Relaxed structures: RuBiAs

Films of RuBiAs with (010) faces were cut to different thicknesses. Each has the bulk's composition, and bare surfaces. Indices refer to the conventional cell of the ordered crystal (P21/c). The in-plane lattice was held at the bulk's, and all atoms relaxed.

RuBiAs (P21/c), relaxed in PBEsol:
{"group": "P2_1/c", "cell": {"a": 6.436, "b": 6.435, "c": 6.502, "beta": 112.15}, "sites": [["As", "4e", 0.1442, 0.1539, 0.8385], ["Bi", "4e", 0.3554, 0.6289, 0.134], ["Ru", "4e", 0.199, 0.0173, 0.1952]]}

The (010) surface of RuBiAs (P21/c), 6.4 Å film, relaxed in r2SCAN:
12
Lattice="6.5476 0.0234 0 -2.4173 6.0135 0 0 0 18.207" pbc="T T F"
As 5.204 0.851 6.465
Bi 0.934 3.796 6.862
Ru 0.682 1.25 7.565
Ru 3.29 4.893 7.681
Bi 3.31 2.105 8.099
As -1.03 5.215 8.475
As 2.244 5.226 9.732
Bi 0.036 2.094 10.108
Ru 0.016 4.882 10.526
Ru 3.956 1.262 10.642
Bi 4.208 3.808 11.345
As 1.93 0.839 11.742

The (010) surface of RuBiAs (P21/c), 6.4 Å film, relaxed in PBEsol:
12
Lattice="6.502 -0.0027 0 -2.4242 5.962 0 0 0 18.207" pbc="T T F"
As 5.15 0.822 6.466
Bi 0.907 3.764 6.881
Ru 0.675 1.232 7.56
Ru 3.258 4.825 7.678
Bi 3.279 2.069 8.117
As -1.035 5.165 8.489
As 2.216 5.164 9.718
Bi 0.028 2.071 10.09
Ru 0.007 4.826 10.53
Ru 3.926 1.231 10.647
Bi 4.158 3.763 11.326
As 1.899 0.824 11.741

The (010) surface of RuBiAs (P21/c), 9.7 Å film, relaxed in r2SCAN:
18
Lattice="6.5476 0.0234 0 -2.4173 6.0135 0 0 0 21.4271" pbc="T T F"
As 5.199 0.91 6.459
Bi 0.934 3.833 6.949
Ru 0.742 1.24 7.488
Ru 3.29 4.945 7.701
Bi 3.354 2.142 8.157
As -1.055 5.244 8.537
As 2.297 5.185 9.806
Bi -0.007 2.11 9.923
Ru 0.06 4.794 10.581
Ru 4.07 1.243 10.846
Bi 4.137 3.927 11.504
As 1.833 0.852 11.621
As 5.185 0.792 12.89
Bi 0.776 3.895 13.27
Ru 0.841 1.092 13.726
Ru 3.388 4.797 13.939
Bi 3.196 2.204 14.478
As -1.069 5.127 14.968

The (010) surface of RuBiAs (P21/c), 9.7 Å film, relaxed in PBEsol:
18
Lattice="6.502 -0.0027 0 -2.4242 5.962 0 0 0 21.4271" pbc="T T F"
As 5.147 0.889 6.482
Bi 0.907 3.806 6.964
Ru 0.742 1.221 7.488
Ru 3.257 4.882 7.71
Bi 3.315 2.112 8.201
As -1.056 5.191 8.558
As 2.273 5.122 9.809
Bi -0.02 2.086 9.911
Ru 0.053 4.738 10.593
Ru 4.025 1.222 10.834
Bi 4.098 3.873 11.516
As 1.805 0.838 11.618
As 5.133 0.768 12.869
Bi 0.763 3.848 13.226
Ru 0.821 1.077 13.717
Ru 3.336 4.739 13.939
Bi 3.171 2.153 14.463
As -1.069 5.07 14.945

The (010) surface of RuBiAs (P21/c), 12.9 Å film, relaxed in r2SCAN:
24
Lattice="6.5476 0.0234 0 -2.4173 6.0135 0 0 0 24.6472" pbc="T T F"
As 5.189 0.896 6.458
Bi 0.912 3.833 6.987
Ru 0.723 1.24 7.482
Ru 3.278 4.935 7.686
Bi 3.339 2.131 8.174
As -1.096 5.256 8.556
As 2.322 5.15 9.833
Bi -0.009 2.083 9.955
Ru 0.06 4.779 10.568
Ru 4.07 1.209 10.845
Bi 4.136 3.879 11.574
As 1.858 0.829 11.685
As 5.132 0.841 12.962
Bi 0.863 3.867 13.074
Ru 0.796 1.197 13.803
Ru 3.334 4.791 14.079
Bi 3.265 2.094 14.692
As -0.952 5.139 14.814
As 2.177 5.268 16.092
Bi 0.065 2.12 16.474
Ru 0.004 4.923 16.961
Ru 3.996 1.252 17.165
Bi 4.186 3.845 17.66
As 1.915 0.885 18.189

The (010) surface of RuBiAs (P21/c), 12.9 Å film, relaxed in PBEsol:
24
Lattice="6.502 -0.0027 0 -2.4242 5.962 0 0 0 24.6472" pbc="T T F"
As 5.135 0.878 6.489
Bi 0.877 3.81 7.02
Ru 0.722 1.225 7.487
Ru 3.243 4.871 7.699
Bi 3.302 2.102 8.23
As -1.102 5.206 8.583
As 2.294 5.082 9.836
Bi -0.014 2.053 9.955
Ru 0.045 4.724 10.584
Ru 4.03 1.179 10.842
Bi 4.1 3.816 11.591
As 1.835 0.811 11.7
As 5.086 0.81 12.947
Bi 0.849 3.817 13.057
Ru 0.779 1.181 13.805
Ru 3.296 4.723 14.063
Bi 3.237 2.052 14.692
As -0.957 5.083 14.811
As 2.149 5.204 16.064
Bi 0.051 2.103 16.417
Ru -0.008 4.872 16.948
Ru 3.973 1.223 17.16
Bi 4.128 3.809 17.627
As 1.884 0.879 18.158
